Computed properties of BaCoSi2 (Pmmn)

BaCoSi2 was derived from BaPtSi2 (Pmmn) by replacing Pt by Co.

The geometry is from r2SCAN (our DFT code, 500 eV cutoff) under symmetry constraints. Values from the hybrid HSE06 (our DFT code) and PBEsol (our DFT code) follow a separate relaxation.

Computing times, on virtual CPUs of a shared Intel Xeon server
Method | k-points | One run
r2SCAN (our DFT code) | 9×5×6 | 1.9 min on 1 CPU
PBEsol (our DFT code) | 9×5×6 | 73 s on 1 CPU
r2SCAN+rVV10 (our DFT code) | 9×5×6 | 85 s on 1 CPU
mBEEF (VASP) | 9×5×6 | not given
HSE06 (our DFT code) | 7×4×5 | 2.9 min on 2 CPUs
PBEsol+DMFT (w2dynamics) | 10×6×6 | not given
One run is the wall time to compute the 8-atom cell from scratch, at fixed geometry with those k-points, plus any analysis of its bands, orbitals and charges, which differs between methods. DMFT's k-points and times are for primitive cells, which can have fewer atoms, and one run covers its bands and all the iterations of its loop.

The properties listed below are for a state with no moment on Co. The resistivity is only the part that phonons cause in a perfect, ordered crystal, by the Boltzmann equation with harmonic phonons and no thermal expansion. In tests, half of 74 compounds measured 1.1 to 2 times r2SCAN's value, or 1.2 to 2.1 times PBEsol's, in part from their defects. A quarter measured more, carbides often several times as much, and a few about a third less than was computed. The mean over directions is the inverse of the mean conductivity, and is near a polycrystal's value. HSE06 tends to make a metal's bands too wide and its moments too large, so a GGA is often nearer to measurement. The density of states is a broadened average over interpolated bands, and can be 20% or more from the value at the Fermi level itself.

The crystal is orthorhombic (Pmmn). Its primitive cell in extended XYZ format, in Å:
8
Lattice="3.8811 0 0 0 6.4353 0 0 0 6.4723" pbc="T T T"
Si 1.941 1.962 3.963
Si 0 1.256 2.51
Si 1.941 4.474 3.963
Si 0 5.179 2.51
Ba 1.941 3.218 0.711
Ba 0 0 5.761
Co 1.941 0 2.716
Co 0 3.218 3.756

Formation energy (eV/atom): r2SCAN gives −0.470, HSE06 gives −0.335, PBEsol gives −0.575
Volume per atom (Å³): r2SCAN gives 20.21, HSE06 gives 19.94, PBEsol gives 19.63
Resistivity from phonons at 300 K (mean over directions), in μΩ cm: r2SCAN gives 41.0, PBEsol gives 35.7
Bulk modulus (GPa): PBEsol gives 77
Density of states at E_F (states/eV per atom): r2SCAN gives 0.51, HSE06 gives 0.45, PBEsol gives 0.54
Highest phonon at Γ (cm⁻¹): PBEsol gives 402

It has no band gap in r2SCAN. It has none in HSE06 either. Dynamical mean-field theory (PBEsol+DMFT in w2dynamics; U = 7.3 eV and J = 0.88 eV on Co d) describes the paramagnet at 600 K. Such results depend on U and J. The paramagnet is a Fermi liquid. It has a mass enhancement of 1.2 and no large unscreened d moment.

At 0 K, r2SCAN finds no imaginary vibration in a supercell of 96 atoms.